Relaxed structures from a DFT study of interstitial Au in ZrO2 (Pca21)

They can include metastable forms and reference structures, such as a clean host or a free molecule. Learned potentials proposed many of the starting structures, and made any amorphous part.

A periodic cell (AuO64Zr32, charge -3), relaxed in HSE06:
97
Lattice="10.5722 0 0 5.2861 -10.1442 0 5.2861 0 -10.1948" pbc="T T T"
Zr 16.123 -8.886 -10.175
Zr 10.85 -8.972 -10.063
Zr 8.081 -1.105 -10.124
Au 13.572 -8.391 -9.598
O 9.666 -0.173 -9.101
O 11.978 -5.286 -9.003
O 17.28 -5.27 -9.003
O 14.587 -4.959 -8.987
O 9.344 -4.867 -8.962
O 19.965 -9.982 -8.928
O 12.14 -0.141 -8.924
O 6.623 -0.442 -8.736
O 8.594 -7.214 -8.359
O 5.936 -2.987 -8.355
O 11.311 -2.906 -8.427
O 8.638 -2.275 -8.355
O 13.924 -2.246 -8.387
O 16.557 -7.991 -8.291
O 11.117 -8.023 -8.141
Zr 18.399 -8.957 -7.656
Zr 10.39 -6.205 -7.681
Zr 13.056 -3.959 -7.681
Zr 7.714 -3.929 -7.692
Zr 15.527 -6.354 -7.626
Zr 10.459 -1.27 -7.644
Zr 5.092 -1.233 -7.623
Zr 12.83 -8.847 -7.253
O 13.574 -6.898 -7.207
O 9.116 -9.994 -6.366
O 14.394 -9.977 -6.436
O 6.485 -5.3 -6.429
O 11.741 -5.191 -6.408
O 9.128 -4.89 -6.43
O 14.49 -4.752 -6.353
O 11.798 -0.225 -6.407
O 6.399 -0.155 -6.223
O 9.909 -7.226 -5.865
O 12.478 -2.866 -5.896
O 7.283 -8.015 -5.846
O 7.215 -2.89 -5.836
O 4.581 -2.212 -5.791
O 9.841 -2.199 -5.81
O 15.325 -7.221 -5.634
O 12.479 -8.066 -5.355
Zr 16.048 -9.016 -5.161
Zr 8.092 -6.272 -5.185
Zr 13.489 -6.275 -5.134
Zr 5.454 -3.942 -5.11
Zr 10.74 -3.876 -5.109
Zr 8.059 -1.19 -5.099
Zr 13.391 -1.242 -5.123
Zr 10.619 -8.897 -4.951
O 14.651 -9.985 -3.875
O 12.052 -5.253 -3.883
O 9.347 -4.889 -3.904
O 12.007 -0.237 -3.851
O 9.341 -10.046 -3.831
O 6.777 -5.293 -3.85
O 14.715 -4.95 -3.818
O 6.707 -0.224 -3.762
O 8.775 -7.387 -3.529
O 5.984 -8.054 -3.435
O 6.012 -2.859 -3.322
O 11.287 -2.888 -3.295
O 3.363 -2.248 -3.326
O 8.661 -2.164 -3.3
O 11.259 -8.011 -3.13
O 13.99 -7.273 -3.15
Zr 13.075 -8.972 -2.574
Zr 7.763 -8.942 -2.646
Zr 10.451 -6.223 -2.636
Zr 13.104 -3.92 -2.564
Zr 7.742 -3.822 -2.645
Zr 5.269 -6.424 -2.458
Zr 5.124 -1.174 -2.526
Zr 10.438 -1.166 -2.547
O 9.151 -9.915 -1.355
O 7.081 -7.437 -1.412
O 6.458 -5.039 -1.361
O 9.216 -4.724 -1.407
O 14.433 -9.976 -1.322
O 11.836 -5.237 -1.341
O 3.876 -4.918 -1.289
O 6.512 -0.191 -1.255
O 1.223 -0.129 -1.28
O 9.946 -7.114 -0.925
O 1.928 -2.862 -0.751
O 7.234 -2.826 -0.758
O 4.529 -2.227 -0.818
O 12.577 -7.952 -0.698
O 9.909 -2.155 -0.723
O 4.658 -7.25 -0.586
Zr 8.097 -5.988 -0.229
Zr 13.399 -6.238 -0.026
Zr 10.799 -3.869 -0.038
Zr 5.407 -3.835 -0.046
Zr 8.122 -1.16 -0.025

A periodic cell (AuO64Zr32, charge +4, net moment 1 μB), relaxed in DD-RSH-CAM:
97
Lattice="10.5722 0 0 5.2861 -10.1442 0 5.2861 0 -10.1948" pbc="T T T"
Zr 18.728 -6.183 -10.173
Zr 13.328 -5.992 -10.19
Zr 10.737 -3.846 -10.175
Zr 13.451 -1.272 -10.157
Zr 10.642 -8.959 -10.125
Zr 16.58 -8.9 -10.055
Zr 8.004 -1.485 -10.068
Au 13.88 -8.831 -9.994
O 15.057 -10.071 -9.072
O 12.044 -5.163 -8.882
O 17.335 -5.183 -8.895
O 14.684 -4.969 -8.905
O 9.412 -4.908 -8.895
O 7.018 -0.01 -8.929
O 12.386 -0.007 -8.876
O 20.179 -10.102 -8.847
O 13.874 -7.437 -8.578
O 6.183 -2.7 -8.598
O 8.717 -7.331 -8.486
O 11.381 -2.757 -8.474
O 11.303 -7.889 -8.355
O 8.744 -2.296 -8.398
O 14.04 -2.323 -8.429
O 16.713 -7.845 -8.318
Zr 10.376 -6.279 -7.603
Zr 15.731 -6.247 -7.609
Zr 7.777 -3.913 -7.593
Zr 13.041 -3.851 -7.572
Zr 5.134 -1.309 -7.547
Zr 10.441 -1.257 -7.543
Zr 18.468 -8.856 -7.434
Zr 12.904 -8.84 -7.3
O 14.316 -10.058 -6.395
O 14.388 -4.945 -6.357
O 11.692 -0.119 -6.373
O 9.066 -10.067 -6.256
O 6.427 -5.244 -6.347
O 11.723 -5.24 -6.336
O 9.067 -4.954 -6.332
O 6.378 -0.105 -6.335
O 14.898 -7.428 -6.063
O 9.665 -7.416 -5.947
O 7.072 -2.811 -5.946
O 12.378 -2.829 -5.904
O 4.453 -2.313 -5.882
O 9.759 -2.275 -5.883
O 17.654 -7.903 -5.773
O 12.291 -7.87 -5.699
Zr 15.919 -8.963 -5.125
Zr 13.352 -6.229 -5.051
Zr 5.399 -3.903 -5.059
Zr 10.675 -3.897 -5.064
Zr 8.02 -1.237 -5.07
Zr 10.59 -8.979 -4.977
Zr 8.05 -6.275 -5.026
Zr 13.312 -1.264 -5.043
O 11.924 -0.207 -3.862
O 14.601 -9.993 -3.827
O 11.967 -5.27 -3.801
O 6.699 -5.223 -3.797
O 9.351 -4.951 -3.81
O 14.617 -4.935 -3.823
O 6.67 -0.192 -3.82
O 9.291 -10.024 -3.721
O 13.965 -7.321 -3.369
O 8.643 -2.247 -3.36
O 5.982 -7.919 -3.349
O 8.673 -7.344 -3.31
O 11.295 -2.855 -3.348
O 6.006 -2.839 -3.33
O 3.375 -2.275 -3.335
O 11.262 -7.968 -3.239
Zr 7.632 -9.006 -2.695
Zr 13.067 -8.999 -2.601
Zr 10.428 -6.275 -2.571
Zr 7.75 -3.861 -2.556
Zr 13.027 -3.914 -2.58
Zr 5.098 -6.27 -2.533
Zr 5.115 -1.243 -2.502
Zr 10.377 -1.19 -2.533
O 8.804 -10.103 -1.259
O 11.747 -5.281 -1.253
O 3.842 -4.895 -1.278
O 9.141 -4.89 -1.284
O 6.466 -0.18 -1.255
O 1.024 -0.027 -1.306
O 14.334 -10 -1.233
O 6.49 -5.22 -1.248
O 12.421 -2.91 -0.863
O 12.655 -7.852 -0.844
O 7.286 -7.81 -0.795
O 4.641 -7.264 -0.764
O 7.186 -2.86 -0.79
O 9.839 -2.259 -0.806
O 4.497 -2.249 -0.772
O 9.981 -7.286 -0.622
Zr 10.736 -3.908 -0.011

A periodic cell (AuO64Zr32, charge +3), relaxed in DD-RSH-CAM:
97
Lattice="10.5722 0 0 5.2861 -10.1442 0 5.2861 0 -10.1948" pbc="T T T"
Zr 18.733 -6.181 -10.18
Zr 10.743 -3.855 -10.189
Zr 13.4 -1.243 -10.166
Zr 10.602 -8.964 -10.142
Zr 16.462 -8.84 -10.137
Zr 8 -1.423 -10.071
Au 13.806 -8.811 -9.956
O 14.95 -10.078 -9.042
O 20.019 -10.024 -8.86
O 12.046 -5.182 -8.91
O 17.336 -5.226 -8.914
O 14.677 -4.969 -8.91
O 9.409 -4.909 -8.909
O 12.228 -0.059 -8.9
O 6.755 -0.239 -8.795
O 13.824 -7.44 -8.524
O 8.686 -7.307 -8.451
O 6.075 -2.848 -8.47
O 11.345 -2.795 -8.452
O 11.261 -7.941 -8.376
O 16.666 -7.876 -8.355
O 8.696 -2.282 -8.388
O 13.989 -2.277 -8.419
Zr 10.384 -6.277 -7.613
Zr 15.737 -6.251 -7.612
Zr 7.765 -3.921 -7.602
Zr 13.043 -3.86 -7.593
Zr 5.127 -1.251 -7.618
Zr 10.435 -1.242 -7.569
Zr 18.426 -8.924 -7.525
Zr 12.822 -8.962 -7.351
O 14.313 -10.045 -6.396
O 6.446 -5.251 -6.368
O 11.738 -5.243 -6.358
O 14.394 -4.937 -6.374
O 11.703 -0.141 -6.375
O 9.066 -10.041 -6.284
O 9.089 -4.953 -6.348
O 6.355 -0.144 -6.265
O 15.013 -7.363 -5.983
O 9.755 -7.362 -5.901
O 7.147 -2.856 -5.882
O 12.423 -2.852 -5.883
O 4.504 -2.283 -5.877
O 9.805 -2.257 -5.865
O 7.141 -7.93 -5.801
O 12.355 -7.902 -5.738
Zr 15.951 -8.961 -5.127
Zr 13.367 -6.237 -5.07
Zr 5.416 -3.895 -5.091
Zr 10.693 -3.909 -5.063
Zr 13.349 -1.26 -5.061
Zr 8.051 -1.239 -5.056
Zr 10.612 -8.957 -4.957
Zr 8.078 -6.284 -5.048
O 11.963 -0.206 -3.851
O 14.638 -9.991 -3.825
O 12.003 -5.254 -3.821
O 6.71 -5.237 -3.817
O 9.356 -4.942 -3.804
O 14.639 -4.928 -3.831
O 6.71 -0.191 -3.795
O 9.323 -10.025 -3.72
O 13.974 -7.308 -3.358
O 5.997 -7.925 -3.348
O 8.688 -7.356 -3.333
O 11.301 -2.861 -3.322
O 6.013 -2.845 -3.333
O 3.385 -2.263 -3.325
O 8.659 -2.23 -3.321
O 11.3 -7.959 -3.24
Zr 7.659 -8.991 -2.688
Zr 13.09 -8.992 -2.605
Zr 5.117 -6.261 -2.552
Zr 7.755 -3.872 -2.582
Zr 13.038 -3.915 -2.578
Zr 10.44 -6.282 -2.518
Zr 5.13 -1.257 -2.506
Zr 10.398 -1.2 -2.521
O 6.512 -5.215 -1.274
O 11.805 -5.232 -1.276
O 3.874 -4.885 -1.286
O 9.153 -4.822 -1.285
O 6.463 -0.157 -1.262
O 1.056 -0.047 -1.266
O 8.835 -10.052 -1.244
O 14.347 -9.998 -1.246
O 12.661 -7.874 -0.814
O 7.238 -7.782 -0.809
O 4.627 -7.266 -0.773
O 12.443 -2.886 -0.82
O 7.178 -2.845 -0.799
O 4.511 -2.232 -0.763
O 9.997 -7.185 -0.714
O 9.86 -2.218 -0.749
Zr 8.083 -6 -0.03
Zr 10.743 -3.902 -0.001

A periodic cell (AuO64Zr32, charge +1), relaxed in DD-RSH-CAM:
97
Lattice="10.5722 0 0 5.2861 -10.1442 0 5.2861 0 -10.1948" pbc="T T T"
Zr 10.708 -8.959 -10.151
Zr 16.082 -3.88 -10.183
Zr 8.125 -1.2 -10.144
Au 13.76 -8.257 -9.537
O 12.038 -5.22 -8.981
O 14.656 -5.025 -8.982
O 9.575 -0.023 -8.999
O 20.002 -10.004 -8.904
O 17.342 -5.238 -8.934
O 9.399 -4.923 -8.941
O 12.14 -0.144 -8.934
O 6.747 -0.241 -8.807
O 16.595 -7.932 -8.429
O 8.668 -7.3 -8.424
O 6.012 -2.91 -8.382
O 11.325 -2.862 -8.429
O 8.681 -2.277 -8.418
O 13.974 -2.269 -8.421
O 11.277 -7.945 -8.348
O 13.97 -7.359 -7.669
Zr 10.396 -6.262 -7.653
Zr 18.373 -8.959 -7.622
Zr 15.748 -6.291 -7.589
Zr 7.785 -3.902 -7.646
Zr 13.068 -3.91 -7.648
Zr 5.115 -1.237 -7.629
Zr 10.445 -1.248 -7.604
Zr 12.839 -9.026 -7.272
O 9.072 -10.024 -6.354
O 11.795 -5.268 -6.404
O 6.505 -5.245 -6.384
O 9.137 -4.934 -6.398
O 14.455 -4.878 -6.389
O 11.741 -0.171 -6.37
O 14.36 -10.036 -6.337
O 6.352 -0.19 -6.232
O 7.213 -7.941 -5.871
O 9.843 -7.306 -5.885
O 12.473 -2.871 -5.904
O 4.538 -2.248 -5.857
O 7.208 -2.87 -5.85
O 9.835 -2.26 -5.843
O 12.425 -7.983 -5.58
O 15.261 -7.193 -5.61
Zr 16.043 -8.961 -5.064
Zr 8.1 -6.268 -5.112
Zr 13.437 -6.256 -5.108
Zr 5.444 -3.902 -5.119
Zr 10.752 -3.913 -5.101
Zr 13.365 -1.237 -5.098
Zr 10.632 -8.927 -4.957
Zr 8.091 -1.243 -5.032
O 6.74 -5.245 -3.854
O 9.379 -4.918 -3.868
O 9.346 -10.024 -3.797
O 14.691 -9.984 -3.799
O 12.045 -5.25 -3.845
O 14.665 -4.909 -3.831
O 6.741 -0.181 -3.779
O 12.033 -0.182 -3.809
O 8.711 -7.331 -3.384
O 6.038 -2.834 -3.353
O 6.045 -7.958 -3.302
O 13.941 -7.271 -3.261
O 11.321 -2.857 -3.324
O 3.391 -2.243 -3.324
O 8.702 -2.187 -3.281
O 11.281 -7.986 -3.19
Zr 7.787 -8.964 -2.583
Zr 13.105 -8.983 -2.569
Zr 5.117 -6.3 -2.584
Zr 10.453 -6.259 -2.567
Zr 13.07 -3.895 -2.553
Zr 7.747 -3.826 -2.649
Zr 5.127 -1.2 -2.547
Zr 10.473 -1.182 -2.513
O 6.464 -5.147 -1.362
O 9.183 -4.764 -1.384
O 9.163 -9.974 -1.29
O 14.455 -9.976 -1.259
O 11.799 -5.228 -1.286
O 3.855 -4.915 -1.286
O 6.561 -0.233 -1.28
O 1.239 -0.101 -1.22
O 7.172 -7.745 -0.932
O 12.573 -7.959 -0.76
O 9.913 -7.199 -0.814
O 7.245 -2.889 -0.762
O 1.942 -2.847 -0.76
O 4.567 -2.224 -0.798
O 4.603 -7.282 -0.746
O 9.919 -2.188 -0.728
Zr 8.027 -5.906 -0.226
Zr 10.944 -9.002 -0.042
Zr 13.409 -6.254 -0.007
Zr 5.419 -3.846 -0.009
Zr 8.147 -1.227 -0.005

A periodic cell (AuO64Zr32, net moment 1 μB), relaxed in DD-RSH-CAM:
97
Lattice="10.5722 0 0 5.2861 -10.1442 0 5.2861 0 -10.1948" pbc="T T T"
Zr 10.723 -8.954 -10.163
Zr 8.109 -1.212 -10.14
Au 13.789 -8.356 -9.496
O 9.659 -0.144 -9.086
O 12.011 -5.223 -8.999
O 17.321 -5.227 -8.965
O 14.632 -5.021 -8.979
O 9.382 -4.907 -8.958
O 20.015 -9.994 -8.922
O 12.175 -0.103 -8.941
O 6.749 -0.237 -8.809
O 11.326 -2.856 -8.461
O 11.247 -7.928 -8.351
O 16.522 -7.93 -8.371
O 8.635 -7.271 -8.419
O 5.993 -2.897 -8.408
O 8.662 -2.288 -8.409
O 13.969 -2.257 -8.424
Zr 10.383 -6.226 -7.668
Zr 7.749 -3.907 -7.666
Zr 13.061 -3.917 -7.671
Zr 18.373 -8.938 -7.623
Zr 15.652 -6.288 -7.553
Zr 10.452 -1.264 -7.61
Zr 5.133 -1.208 -7.639
O 13.71 -6.991 -7.301
Zr 12.811 -8.876 -7.224
O 9.068 -10 -6.37
O 14.354 -9.978 -6.392
O 6.477 -5.242 -6.406
O 11.753 -5.212 -6.421
O 9.112 -4.917 -6.41
O 14.478 -4.752 -6.362
O 11.743 -0.169 -6.383
O 6.346 -0.133 -6.25
O 7.233 -7.955 -5.856
O 9.852 -7.285 -5.898
O 7.186 -2.844 -5.874
O 12.45 -2.842 -5.931
O 4.556 -2.191 -5.844
O 9.816 -2.232 -5.843
O 15.329 -7.171 -5.562
O 12.401 -8.007 -5.437
Zr 13.458 -6.265 -5.18
Zr 16.049 -8.969 -5.073
Zr 8.087 -6.261 -5.128
Zr 5.434 -3.88 -5.118
Zr 10.739 -3.898 -5.103
Zr 8.074 -1.207 -5.072
Zr 13.365 -1.232 -5.12
Zr 10.593 -8.918 -4.943
O 12.037 -5.251 -3.878
O 6.746 -5.242 -3.865
O 9.369 -4.917 -3.877
O 9.323 -10.038 -3.807
O 14.669 -9.985 -3.83
O 14.67 -4.925 -3.837
O 6.716 -0.198 -3.785
O 12.016 -0.194 -3.818
O 8.709 -7.346 -3.418
O 3.378 -2.264 -3.357
O 6.028 -7.981 -3.308
O 13.934 -7.278 -3.255
O 11.306 -2.863 -3.33
O 6.025 -2.848 -3.338
O 8.681 -2.186 -3.313
O 11.238 -8.017 -3.134
Zr 7.77 -8.966 -2.583
Zr 13.081 -8.976 -2.584
Zr 5.112 -6.317 -2.591
Zr 10.439 -6.257 -2.578
Zr 13.068 -3.913 -2.578
Zr 7.745 -3.829 -2.642
Zr 5.11 -1.203 -2.548
Zr 10.447 -1.183 -2.533
O 6.458 -5.152 -1.369
O 9.169 -4.79 -1.382
O 9.13 -10.002 -1.322
O 14.44 -9.976 -1.281
O 11.789 -5.235 -1.311
O 3.844 -4.924 -1.302
O 6.539 -0.234 -1.279
O 1.218 -0.108 -1.232
O 7.13 -7.727 -0.979
O 9.894 -7.203 -0.828
O 1.929 -2.861 -0.773
O 7.237 -2.877 -0.775
O 4.543 -2.256 -0.831
O 9.9 -2.195 -0.755
O 12.567 -7.954 -0.747
O 4.587 -7.281 -0.738
Zr 8.022 -5.972 -0.216
Zr 10.932 -8.987 -0.041
Zr 13.396 -6.244 -0.02
Zr 5.421 -3.856 -0.039
Zr 10.78 -3.889 -0.005
Zr 8.139 -1.216 -0.008

A periodic cell (AuO64Zr32, charge -1), relaxed in DD-RSH-CAM:
97
Lattice="10.5722 0 0 5.2861 -10.1442 0 5.2861 0 -10.1948" pbc="T T T"
Zr 13.409 -6.272 -10.16
Zr 16.062 -3.896 -10.189
Zr 16.093 -8.967 -10.134
Zr 8.07 -1.169 -10.107
Zr 13.404 -1.181 -10.098
Zr 10.627 -8.814 -10.032
O 9.009 -7.69 -9.038
O 12.033 -5.209 -8.969
O 9.345 -4.896 -8.986
O 20.051 -10.117 -8.861
O 14.733 -9.963 -8.871
O 17.352 -5.259 -8.947
O 14.699 -4.899 -8.908
O 12.091 -0.109 -8.875
O 6.79 -0.114 -8.848
O 6.078 -2.864 -8.4
O 11.343 -2.833 -8.41
O 16.712 -7.891 -8.331
O 14.009 -7.263 -8.334
O 8.691 -2.188 -8.319
O 13.995 -2.249 -8.339
O 11.371 -7.886 -8.239
Zr 10.287 -6.223 -7.755
Zr 13.133 -8.939 -7.591
Zr 15.772 -6.213 -7.648
Zr 7.822 -3.902 -7.62
Zr 13.079 -3.905 -7.642
Zr 5.195 -1.229 -7.627
Zr 10.509 -1.144 -7.618
Zr 18.467 -8.744 -7.514
O 8.422 -6.786 -7.067
O 6.498 -5.154 -6.367
O 11.849 -5.211 -6.439
O 14.488 -4.866 -6.383
O 9.253 -9.924 -6.306
O 14.522 -9.95 -6.336
O 9.283 -4.65 -6.34
O 6.635 -0.289 -6.339
O 11.875 -0.153 -6.344
O 15.276 -7.24 -5.822
O 7.272 -2.862 -5.792
O 12.554 -2.851 -5.832
O 4.624 -2.145 -5.783
O 9.981 -2.119 -5.781
O 12.67 -8.039 -5.736
O 7.305 -8.095 -5.504
Au 10.66 -6.922 -5.252
Zr 8.082 -6.245 -5.088
Zr 13.526 -6.247 -5.106
Zr 10.791 -3.852 -5.071
Zr 5.493 -3.836 -5.068
Zr 8.236 -1.231 -5.076
Zr 13.386 -1.171 -5.064
Zr 16.075 -8.978 -5.028
Zr 10.85 -9.392 -4.943
O 12.088 -5.211 -3.855
O 14.701 -4.901 -3.861
O 6.751 -5.206 -3.84
O 9.408 -10.08 -3.727
O 14.711 -9.987 -3.75
O 9.377 -4.855 -3.747
O 6.82 -0.292 -3.735
O 12.048 -0.198 -3.748
O 13.959 -7.273 -3.341
O 11.321 -2.843 -3.258
O 3.395 -2.249 -3.283
O 8.703 -2.224 -3.272
O 6.005 -7.958 -3.23
O 6.022 -2.887 -3.228
O 11.297 -8.088 -3.143
O 8.584 -7.239 -3.069
Zr 5.179 -6.232 -2.6
Zr 13.107 -8.936 -2.503
Zr 10.368 -6.321 -2.479
Zr 7.821 -3.889 -2.534
Zr 13.057 -3.873 -2.549
Zr 10.445 -1.181 -2.453
Zr 7.716 -8.95 -2.429
Zr 5.13 -1.265 -2.408
O 6.522 -5.226 -1.295
O 11.777 -5.227 -1.3
O 3.873 -4.883 -1.321
O 9.101 -9.995 -1.197
O 14.373 -9.981 -1.186
O 9.152 -4.923 -1.23
O 6.477 -0.175 -1.207
O 1.152 -0.13 -1.188
O 4.604 -7.263 -0.967
O 12.474 -7.896 -0.807
O 9.878 -7.287 -0.656
O 1.937 -2.837 -0.737
O 7.224 -2.841 -0.735
O 4.559 -2.218 -0.679
O 9.86 -2.239 -0.716
O 7.185 -7.927 -0.62
Zr 13.429 -6.269 -0.108
Zr 5.52 -3.877 -0.013

A periodic cell (AuO64Zr32, charge -2, net moment 1 μB), relaxed in DD-RSH-CAM:
97
Lattice="10.5722 0 0 5.2861 -10.1442 0 5.2861 0 -10.1948" pbc="T T T"
Zr 13.419 -6.283 -10.159
Zr 10.803 -3.882 -10.193
Zr 16.06 -3.9 -10.188
Zr 16.098 -8.954 -10.126
Zr 8.08 -1.171 -10.105
Zr 13.407 -1.168 -10.097
Zr 10.651 -8.816 -10.045
O 9.037 -7.692 -9.008
O 12.048 -5.204 -8.97
O 9.355 -4.911 -8.981
O 20.076 -10.122 -8.876
O 14.745 -9.973 -8.868
O 17.349 -5.262 -8.949
O 14.707 -4.903 -8.898
O 6.803 -0.121 -8.858
O 12.105 -0.107 -8.866
O 6.078 -2.874 -8.398
O 11.34 -2.841 -8.399
O 11.436 -7.867 -8.325
O 16.721 -7.888 -8.336
O 14.04 -7.276 -8.348
O 13.994 -2.254 -8.344
O 8.693 -2.199 -8.321
Zr 10.291 -6.26 -7.722
Zr 13.139 -8.941 -7.595
Zr 15.778 -6.215 -7.642
Zr 7.828 -3.923 -7.615
Zr 13.081 -3.917 -7.641
Zr 5.19 -1.247 -7.641
Zr 10.508 -1.159 -7.599
Zr 18.486 -8.715 -7.489
O 8.367 -6.709 -7.089
O 11.887 -5.253 -6.444
O 6.48 -5.138 -6.357
O 14.484 -4.874 -6.376
O 9.289 -4.608 -6.354
O 6.64 -0.314 -6.365
O 9.22 -9.98 -6.315
O 14.527 -9.961 -6.338
O 11.863 -0.158 -6.334
O 12.699 -8.044 -5.756
O 15.278 -7.238 -5.824
O 7.272 -2.869 -5.775
O 12.55 -2.871 -5.835
O 4.621 -2.156 -5.786
O 9.983 -2.133 -5.761
O 7.298 -8.081 -5.524
Au 10.567 -6.97 -5.233
Zr 13.496 -6.259 -5.113
Zr 8.066 -6.215 -5.085
Zr 10.792 -3.926 -5.059
Zr 5.479 -3.835 -5.059
Zr 8.248 -1.247 -5.068
Zr 13.366 -1.189 -5.066
Zr 10.833 -9.444 -4.987
Zr 16.07 -8.978 -5.033
O 14.694 -4.899 -3.854
O 14.715 -9.976 -3.756
O 6.728 -5.201 -3.827
O 12.108 -5.19 -3.824
O 12.045 -0.192 -3.753
O 9.387 -10.068 -3.724
O 9.325 -4.766 -3.709
O 6.83 -0.284 -3.733
O 13.958 -7.272 -3.341
O 3.397 -2.245 -3.286
O 11.297 -8.067 -3.173
O 6.007 -7.952 -3.241
O 6.016 -2.873 -3.223
O 11.325 -2.838 -3.246
O 8.686 -2.187 -3.235
O 8.576 -7.219 -3.092
Zr 5.173 -6.232 -2.6
Zr 7.731 -8.942 -2.45
Zr 13.093 -8.932 -2.518
Zr 10.37 -6.284 -2.513
Zr 7.805 -3.875 -2.518
Zr 13.063 -3.862 -2.535
Zr 10.441 -1.179 -2.456
Zr 5.129 -1.245 -2.412
O 6.515 -5.22 -1.289
O 11.783 -5.222 -1.291
O 3.873 -4.888 -1.312
O 9.102 -9.994 -1.197
O 14.368 -9.979 -1.198
O 9.148 -4.918 -1.211
O 6.472 -0.166 -1.204
O 1.158 -0.126 -1.196
O 4.605 -7.264 -0.961
O 12.485 -7.897 -0.799
O 7.198 -7.922 -0.66
O 9.881 -7.294 -0.671
O 1.941 -2.836 -0.724
O 7.223 -2.832 -0.715
O 4.562 -2.221 -0.688
O 9.868 -2.236 -0.708
Zr 13.437 -6.27 -0.094

A periodic cell (AuO64Zr32, charge -3, net moment 2 μB), relaxed in DD-RSH-CAM:
97
Lattice="10.5722 0 0 5.2861 -10.1442 0 5.2861 0 -10.1948" pbc="T T T"
Zr 10.835 -8.946 -10.102
Zr 8.092 -1.13 -10.126
Au 13.652 -8.372 -9.487
O 9.716 -0.227 -9.154
O 19.995 -9.979 -8.957
O 12 -5.232 -8.999
O 17.313 -5.226 -9.002
O 14.602 -5.005 -8.971
O 9.368 -4.874 -8.952
O 12.174 -0.093 -8.944
O 6.645 -0.356 -8.753
O 11.318 -2.866 -8.45
O 8.597 -7.221 -8.38
O 5.949 -2.952 -8.38
O 8.63 -2.283 -8.388
O 13.94 -2.257 -8.425
O 16.532 -7.957 -8.328
O 11.16 -7.918 -8.315
Zr 18.401 -8.938 -7.657
Zr 10.383 -6.189 -7.665
Zr 7.717 -3.922 -7.672
Zr 13.059 -3.942 -7.661
Zr 15.511 -6.359 -7.567
Zr 10.444 -1.258 -7.627
Zr 5.103 -1.224 -7.64
Zr 12.697 -8.832 -7.164
O 13.545 -6.9 -7.139
O 9.111 -10.017 -6.417
O 14.388 -10.005 -6.44
O 6.449 -5.297 -6.433
O 11.709 -5.154 -6.407
O 9.091 -4.911 -6.418
O 11.784 -0.203 -6.415
O 14.473 -4.757 -6.332
O 6.433 -0.289 -6.191
O 7.281 -8.004 -5.866
O 9.913 -7.228 -5.879
O 12.464 -2.838 -5.919
O 7.215 -2.916 -5.841
O 4.563 -2.23 -5.834
O 9.826 -2.237 -5.844
O 15.339 -7.227 -5.622
Zr 16.04 -9.024 -5.15
O 12.612 -8.149 -5.186
Zr 8.093 -6.282 -5.164
Zr 13.505 -6.289 -5.085
Zr 5.449 -3.93 -5.11
Zr 10.742 -3.872 -5.088
Zr 8.07 -1.196 -5.113
Zr 13.404 -1.231 -5.136
Zr 10.689 -8.905 -4.979
O 9.345 -10.052 -3.866
O 14.674 -10.003 -3.872
O 6.803 -5.268 -3.851
O 12.074 -5.245 -3.864
O 9.384 -4.91 -3.891
O 12.02 -0.224 -3.853
O 14.741 -4.966 -3.806
O 6.721 -0.236 -3.739
O 8.745 -7.365 -3.489
O 6.01 -8.033 -3.441
O 3.378 -2.269 -3.364
O 6.021 -2.851 -3.339
O 11.306 -2.868 -3.309
O 8.69 -2.19 -3.319
O 11.251 -7.994 -3.102
O 14.017 -7.265 -3.13
Zr 13.067 -8.958 -2.603
Zr 7.767 -8.947 -2.648
Zr 10.44 -6.237 -2.601
Zr 13.106 -3.908 -2.553
Zr 7.74 -3.808 -2.64
Zr 5.115 -1.172 -2.554
Zr 5.254 -6.429 -2.458
Zr 10.439 -1.171 -2.541
O 9.125 -9.956 -1.377
O 6.445 -5.046 -1.35
O 9.172 -4.756 -1.385
O 14.414 -9.987 -1.338
O 7.025 -7.489 -1.331
O 11.795 -5.219 -1.326
O 3.849 -4.918 -1.275
O 6.495 -0.179 -1.261
O 1.226 -0.103 -1.271
O 9.89 -7.154 -0.889
O 4.513 -2.25 -0.856
O 1.918 -2.844 -0.764
O 7.22 -2.804 -0.788
O 12.553 -7.937 -0.718
O 9.903 -2.173 -0.748
O 4.608 -7.262 -0.632
Zr 8.035 -5.995 -0.231
Zr 10.855 -8.916 -0.01
Zr 13.393 -6.238 -0.018
Zr 10.782 -3.876 -0.011
Zr 5.405 -3.818 -0.035
Zr 8.125 -1.159 -0.029
